La2Ti2HfZrPt4 (C222)

This crystal was modelled from LaScHfPt2 (I-4m2) by replacing 50% of the Hf by Zr in an ordered pattern, then replacing Sc by Ti.

Structure relaxed by r2SCAN in our DFT code. Relaxed separately: the hybrid HSE06 (our DFT code), PBEsol (our DFT code) and the hybrid HSEsol+SOC (our DFT code).

Computing times, on virtual CPUs of a shared AMD EPYC server
Method | k-points | One run
r2SCAN (our DFT code) | 6×6×5 | 1.9 min on 1 CPU
PBEsol (our DFT code) | 6×6×5 | 83 s on 1 CPU
OFR2 (VASP) | 6×6×5 | not given
r2SCAN+SOC (our DFT code) | 6×6×5 | 93 s on 4 CPUs
HSE06 (our DFT code) | 6×6×5 | 77 s on 8 CPUs
HSEsol+SOC (our DFT code) | 6×6×5 | 8.1 min on 16 CPUs
One run is the wall time to compute the 10-atom cell from scratch, at fixed geometry with those k-points, plus any analysis of its bands, orbitals and charges, which differs between methods.

HSE06 tends to make a metal's bands too wide and its moments too large, so a GGA is often nearer to measurement. HSEsol+SOC tends to make a metal's bands too wide and its moments too large, so a GGA is often nearer to measurement. HSEsol is HSE06's screened hybrid on PBEsol in place of PBE. The density of states is a broadened average over interpolated bands, and can be 20% or more from the value at the Fermi level itself.

The crystal is orthorhombic, C222 (No. 21), with a = 6.388 Å, b = 10.806 Å, c = 6.396 Å. Its sites are Ti 2c (0, 1/2, 1/2), 2a (0, 0, 0); La 4k (1/4, 3/4, 0.249); Zr 2d (0, 0, 1/2); Hf 2b (0, 1/2, 0); Pt 8l (0.251, 0.1250, 0.249).

Formation energy (eV/atom): r2SCAN gives −0.962, HSE06 gives −0.980, PBEsol gives −0.840
Volume per atom (Å³): r2SCAN gives 22.08, HSE06 gives 21.97, PBEsol gives 21.49, HSEsol+SOC gives 21.36
Bulk modulus (GPa): r2SCAN gives 124, HSE06 gives 125, PBEsol gives 129
Density of states at E_F (states/eV per atom): r2SCAN gives 0.77, HSE06 gives 0.64, PBEsol gives 0.78, HSEsol+SOC gives 0.61
Shear modulus (GPa): r2SCAN gives 39, HSE06 gives 40, PBEsol gives 39
Debye temperature from elasticity (K): r2SCAN gives 227, HSE06 gives 231, PBEsol gives 227
Highest phonon at Γ (cm⁻¹): HSE06 gives 277, PBEsol gives 279

It has no band gap in r2SCAN. It has none in HSE06 or HSEsol+SOC either.

At 0 K, PBEsol finds no imaginary vibration at the zone centre, though the machine-learned potential SevenNet-0 finds it unstable, with imaginary vibration at the zone centre (down to 31i cm⁻¹).